Relaxed structures: Sr5CaCd4

Biaxial strain was applied to Sr5CaCd4 in the (001) plane. Positive strain is tensile. Indices refer to the conventional cell of the ordered crystal (P4/mmm). The atoms and the rest of the lattice relaxed, so that the only stress is the imposed one.

Sr5CaCd4 (P4/mmm), relaxed in r2SCAN (VASP):
{"group": "P4/mmm", "cell": {"a": 4.053, "c": 21.991}, "sites": [["Ca", "1d", 0.5, 0.5, 0.5], ["Cd", "2h", 0.5, 0.5, 0.0906], ["Cd", "2h", 0.5, 0.5, 0.2756], ["Sr", "1a", 0, 0, 0], ["Sr", "2g", 0, 0, 0.1831], ["Sr", "2g", 0, 0, 0.3633]]}

Sr5CaCd4 (P4/mmm), -2% biaxial strain in the (001) plane, relaxed in r2SCAN (VASP):
{"group": "P4/mmm", "cell": {"a": 3.972, "c": 22.369}, "sites": [["Ca", "1d", 0.5, 0.5, 0.5], ["Cd", "2h", 0.5, 0.5, 0.0906], ["Cd", "2h", 0.5, 0.5, 0.2749], ["Sr", "1a", 0, 0, 0], ["Sr", "2g", 0, 0, 0.1827], ["Sr", "2g", 0, 0, 0.3629]]}

Sr5CaCd4 (P4/mmm), -2% biaxial strain in the (001) plane, relaxed in PBEsol (GPAW):
{"group": "P4/mmm", "cell": {"a": 3.907, "c": 21.975}, "sites": [["Ca", "1d", 0.5, 0.5, 0.5], ["Cd", "2h", 0.5, 0.5, 0.0911], ["Cd", "2h", 0.5, 0.5, 0.276], ["Sr", "1a", 0, 0, 0], ["Sr", "2g", 0, 0, 0.1835], ["Sr", "2g", 0, 0, 0.3648]]}

Sr5CaCd4 (P4/mmm), -1% biaxial strain in the (001) plane, relaxed in r2SCAN (VASP):
{"group": "P4/mmm", "cell": {"a": 4.012, "c": 22.179}, "sites": [["Ca", "1d", 0.5, 0.5, 0.5], ["Cd", "2h", 0.5, 0.5, 0.0906], ["Cd", "2h", 0.5, 0.5, 0.2752], ["Sr", "1a", 0, 0, 0], ["Sr", "2g", 0, 0, 0.1829], ["Sr", "2g", 0, 0, 0.3631]]}

Sr5CaCd4 (P4/mmm), -1% biaxial strain in the (001) plane, relaxed in PBEsol (GPAW):
{"group": "P4/mmm", "cell": {"a": 3.947, "c": 21.776}, "sites": [["Ca", "1d", 0.5, 0.5, 0.5], ["Cd", "2h", 0.5, 0.5, 0.091], ["Cd", "2h", 0.5, 0.5, 0.2763], ["Sr", "1a", 0, 0, 0], ["Sr", "2g", 0, 0, 0.1836], ["Sr", "2g", 0, 0, 0.3649]]}

Sr5CaCd4 (P4/mmm), +1% biaxial strain in the (001) plane, relaxed in r2SCAN (VASP):
{"group": "P4/mmm", "cell": {"a": 4.094, "c": 21.808}, "sites": [["Ca", "1d", 0.5, 0.5, 0.5], ["Cd", "2h", 0.5, 0.5, 0.0906], ["Cd", "2h", 0.5, 0.5, 0.2761], ["Sr", "1a", 0, 0, 0], ["Sr", "2g", 0, 0, 0.1833], ["Sr", "2g", 0, 0, 0.3636]]}

Sr5CaCd4 (P4/mmm), +1% biaxial strain in the (001) plane, relaxed in PBEsol (GPAW):
{"group": "P4/mmm", "cell": {"a": 4.026, "c": 21.405}, "sites": [["Ca", "1d", 0.5, 0.5, 0.5], ["Cd", "2h", 0.5, 0.5, 0.091], ["Cd", "2h", 0.5, 0.5, 0.2772], ["Sr", "1a", 0, 0, 0], ["Sr", "2g", 0, 0, 0.184], ["Sr", "2g", 0, 0, 0.3655]]}

Sr5CaCd4 (P4/mmm), +2% biaxial strain in the (001) plane, relaxed in r2SCAN (VASP):
{"group": "P4/mmm", "cell": {"a": 4.134, "c": 21.628}, "sites": [["Ca", "1d", 0.5, 0.5, 0.5], ["Cd", "2h", 0.5, 0.5, 0.0906], ["Cd", "2h", 0.5, 0.5, 0.2767], ["Sr", "1a", 0, 0, 0], ["Sr", "2g", 0, 0, 0.1835], ["Sr", "2g", 0, 0, 0.364]]}

Sr5CaCd4 (P4/mmm), +2% biaxial strain in the (001) plane, relaxed in PBEsol (GPAW):
{"group": "P4/mmm", "cell": {"a": 4.066, "c": 21.218}, "sites": [["Ca", "1d", 0.5, 0.5, 0.5], ["Cd", "2h", 0.5, 0.5, 0.091], ["Cd", "2h", 0.5, 0.5, 0.2778], ["Sr", "1a", 0, 0, 0], ["Sr", "2g", 0, 0, 0.1843], ["Sr", "2g", 0, 0, 0.366]]}

Sr5CaCd4 (P4/mmm), +2% biaxial strain in the (001) plane, other dimensions held, relaxed in r2SCAN (VASP):
{"group": "P4/mmm", "cell": {"a": 4.134, "c": 21.99}, "sites": [["Ca", "1d", 0.5, 0.5, 0.5], ["Cd", "2h", 0.5, 0.5, 0.0903], ["Cd", "2h", 0.5, 0.5, 0.2754], ["Sr", "1a", 0, 0, 0], ["Sr", "2g", 0, 0, 0.1828], ["Sr", "2g", 0, 0, 0.3626]]}

Sr5CaCd4 (P4/mmm), +2% biaxial strain in the (001) plane, other dimensions held, relaxed in PBEsol (GPAW):
{"group": "P4/mmm", "cell": {"a": 4.066, "c": 21.589}, "sites": [["Ca", "1d", 0.5, 0.5, 0.5], ["Cd", "2h", 0.5, 0.5, 0.0906], ["Cd", "2h", 0.5, 0.5, 0.2765], ["Sr", "1a", 0, 0, 0], ["Sr", "2g", 0, 0, 0.1835], ["Sr", "2g", 0, 0, 0.3645]]}
